Crystal record: Ta4Fe2C (Fd-3m)

The starting structure is that of Ta4Ni2C (Fd-3m), with Ni replaced by Fe.

Method
VASP relaxed the atoms and the lattice in PBE, with PBE PAW potentials (C, Fe_pv, Ta_pv), a 520 eV cutoff, Gaussian smearing of 0.1 eV and 4×4×4 k-points along the computed cell's own vectors. The spins are collinear and spin–orbit coupling is left out, so no moment has an orbital part. An atom's moment is the part within a sphere round it, so the atoms' moments needn't add up to the cell's. In a test, such moments on V to Ni lay typically 0.2 to 0.4 μB from measured ordered moments. In a test, a search of spin orders like the one below ended with antiparallel spins for three in four known antiferromagnets, and with parallel ones for seven in eight ferromagnets.

Computing times, on virtual CPUs of a shared Intel Xeon server
Method | k-points | Work | Runs | Total CPU time
PBE (VASP) | 4×4×4 | 1 cell of 28 atoms, relaxed | 7 | 5.1 h
A total includes any relaxation, mostly from another method's geometry, and further runs for band edges, spin states, other properties or references, whose cells and meshes can differ.

The PBE formation energy is against the pure elements, each relaxed by the same method, and has no fitted corrections. In a test on known compounds, such values lay typically 0.05 eV per atom from measured enthalpies, and over 0.18 in one case of ten. It doesn't show whether the crystal is stable against other compounds.

Results
Property | Method and value
Net spin moment of the 28-atom cell | PBE gives 0.00 μB
Formation energy | PBE gives −0.358 eV/atom
Volume | PBE gives 14.21 Å³ per atom

In PBE the state given has antiparallel spins that cancel, and no gap or one of under 0.1 eV. Its spins started with sizes of 3 μB on Fe. The crystal was first relaxed from a start with parallel spins, and two other patterns of signs were then tried at that geometry. The lower lay 27 meV per atom of Fe below the first state, so it was relaxed in its turn and is the one given. The first had parallel spins, with a net moment of 11.13 μB for this cell. An order that wasn't tried may lie lower. The relaxation kept the symmetry of the atoms and their starting spins. Any distortions of under 0.02 Å were then averaged out.

Structure
The crystal is cubic (Fd-3m). Its 28-atom cell in JSON:
{"lattice_angstrom": [[0.0, 5.8382, 5.8382], [5.8382, 0.0, 5.8382], [5.8382, 5.8382, 0.0]], "species": ["C", "C", "C", "C", "Fe", "Fe", "Fe", "Fe", "Fe", "Fe", "Fe", "Fe", "Ta", "Ta", "Ta", "Ta", "Ta", "Ta", "Ta", "Ta", "Ta", "Ta", "Ta", "Ta", "Ta", "Ta", "Ta", "Ta"], "fractional": [[0.125, 0.125, 0.125], [0.125, 0.125, 0.625], [0.625, 0.125, 0.125], [0.125, 0.625, 0.125], [0.8344, 0.8344, 0.8344], [0.8344, 0.8344, 0.4969], [0.4969, 0.8344, 0.8344], [0.8344, 0.4969, 0.8344], [0.4156, 0.4156, 0.4156], [0.4156, 0.4156, 0.7531], [0.4156, 0.7531, 0.4156], [0.7531, 0.4156, 0.4156], [0.625, 0.625, 0.625], [0.625, 0.625, 0.125], [0.125, 0.625, 0.625], [0.625, 0.125, 0.625], [0.4383, 0.0617, 0.0617], [0.0617, 0.4383, 0.4383], [0.0617, 0.4383, 0.0617], [0.0617, 0.0617, 0.4383], [0.4383, 0.0617, 0.4383], [0.4383, 0.4383, 0.0617], [0.1883, 0.8117, 0.1883], [0.8117, 0.1883, 0.8117], [0.8117, 0.1883, 0.1883], [0.1883, 0.1883, 0.8117], [0.1883, 0.8117, 0.8117], [0.8117, 0.8117, 0.1883]]}

Spin moments in μB, in the same order of atoms:
PBE: 0.00 0.00 0.00 0.00 1.30 1.30 1.30 1.30 −1.30 −1.30 −1.30 −1.30 0.00 0.00 0.00 0.00 0.02 0.02 0.02 0.02 0.02 0.02 −0.02 −0.02 −0.02 −0.02 −0.02 −0.02